Relaxed structures: YN

Films of YN with (001) faces were cut to different thicknesses. Each has the bulk's composition, and bare surfaces. The in-plane lattice was held at the bulk's, and all atoms relaxed.

The (001) surface of YN (Fm-3m), 14.7 Å film, relaxed in PBE (GPAW):
12
Lattice="3.4622 0 0 0 3.4622 0 0 0 25.2605" pbc="T T F"
Y 0 0 6.572
N 1.731 1.731 6.613
N 0 0 8.932
Y 1.731 1.731 8.954
Y 0 0 11.407
N 1.731 1.731 11.415
N 0 0 13.845
Y 1.731 1.731 13.854
Y 0 0 16.307
N 1.731 1.731 16.329
N 0 0 18.648
Y 1.731 1.731 18.689
